BiNbO4 (Pmn21)

The starting structure is that of TiO2 (Pnma), with Ti replaced by equal parts of Bi and Nb in one ordered arrangement.

The geometry is from PBE (VASP, 520 eV cutoff) under symmetry constraints. Single-point runs followed with the hybrid HSE06@PBE (GPAW). Values from the machine-learned potential SevenNet-0+D3(BJ) follow a separate relaxation.

Computing times, on virtual CPUs of a shared server
Method | k-points | One run
PBE (VASP) | 7×4×3 | not given
HSE06@PBE (GPAW) | 4×3×2 | 3.8 min on 6 CPUs
SevenNet-0+D3(BJ) | n/a | under 1 s on 1 CPU
One run is the wall time to compute the 12-atom cell from scratch, at fixed geometry with those k-points, plus any analysis of its bands, orbitals and charges, which differs between methods.

A machine-learned potential finds that this structure, once disturbed, distorts and gains at least 61 meV per atom. The HSE06@PBE k-mesh misses a band edge, which was reached by a step of 0.14 eV along the PBE bands. Spin-orbit coupling is left out of the properties listed below, though the crystal holds Bi. In PBE, the conduction edge lies off the points of symmetry and was only roughly located, which at times puts the electron mass 10% or more off.

Band gap (eV): PBE gives 3.30, HSE06@PBE gives 4.81
Formation energy (eV/atom): PBE gives −2.053, SevenNet-0+D3(BJ) gives −1.985
Volume per atom (Å³): PBE gives 17.96, SevenNet-0+D3(BJ) gives 15.67
Harmonic-mean electron mass (m_e): PBE gives 1.850

In PBE the gap is indirect; the valence edge is mainly O p; the conduction edge is mainly Nb d.

A sample of this composition has been made, with a cell that fits P-1 (Muktha et al., 2006).

At 0 K, SevenNet-0+D3(BJ) finds a vibration that is very soft or unstable.

The crystal is orthorhombic (Pmn21). Its primitive cell in extended XYZ format, in Å:
12
Lattice="3.9718 0 0 0 5.8777 0 0 0 9.2301" pbc="T T T"
O 0 0.495 0.788
O 1.986 4.403 1.662
O 0 4.473 7.218
O 1.986 1.342 8.602
O 0 4.535 3.987
O 1.986 1.405 2.603
O 0 1.475 6.277
O 1.986 5.383 5.403
Nb 1.986 0.35 1.155
Nb 0 5.528 5.771
Bi 0 2.313 8.265
Bi 1.986 3.565 3.65